Crystal record: MgNaAgSnS4 (I-4)

This crystal was derived from MgAg2SnS4 (I-4) by replacing 50% of the Ag by Na in an ordered pattern.

HSE06: hybrid DFT (our DFT code), gave the structure
r2SCAN: meta-GGA DFT (our DFT code), relaxed for itself
PET-OMat-S: machine-learned potential, relaxed for itself
r2SCAN+D3(BJ): meta-GGA DFT (our DFT code), relaxed for itself

Computing times, on virtual CPUs of a shared AMD EPYC server
Method | k-points | One run
HSE06 (our DFT code) | 4×4×4 | 62 s on 2 CPUs
r2SCAN (our DFT code) | 6×6×6 | 75 s on 1 CPU
r2SCAN+D3(BJ) (our DFT code) | 6×6×6 | 69 s on 1 CPU
DD-r2SCANH (VASP) | 4×4×4 | not given
PET-OMat-S | n/a | under 1 s on 1 CPU
One run is the wall time to compute the 8-atom cell from scratch, at fixed geometry with those k-points, plus any analysis of its bands, orbitals and charges, which differs between methods. One run of DD-r2SCANH (VASP) leaves out the run for its permittivity. Semilocal runs correct the energies, forces and stresses of HSE06 (our DFT code) for a coarse k-mesh, and a single run's time leaves them out.

The formation energy's elemental references include the S8 molecule.

data_MgNaAgSnS4
_symmetry_space_group_name_H-M 'I-4'
_symmetry_Int_Tables_number 82
_cell_length_a 5.989
_cell_length_b 5.989
_cell_length_c 11.198
_cell_angle_alpha 90
_cell_angle_beta 90
_cell_angle_gamma 90
loop_
_atom_site_label
_atom_site_fract_x
_atom_site_fract_y
_atom_site_fract_z
Mg1 0 0 0.5
S1 0.2164 0.248 0.3704
Na1 0 0 0
Ag1 0.5 0 0.25
Sn1 0 0.5 0.25

Na has 4 S at 2.70 Å; Mg has 4 S at 2.45 Å; Ag has 4 S at 2.63 Å.

Property | HSE06 | r2SCAN | PET-OMat-S | r2SCAN+D3(BJ)
Band gap (eV) | 2.61 | 1.87 | n/a | 1.91
Formation energy (eV/atom) | −0.869 | −0.919 | −0.766 | −0.960
Volume per atom (Å³) | 25.10 | 24.91 | 25.52 | 24.44
Bulk modulus (GPa) | n/a | n/a | 41 | n/a
Harmonic-mean electron mass (m_e) | n/a | 0.259 | n/a | 0.259
Shear modulus (GPa) | n/a | n/a | 13 | n/a

The hybrid DD-r2SCANH in the program VASP disagrees on the band gap, giving 3.31 eV.

At 0 K, HSE06 finds no imaginary vibration at the zone centre.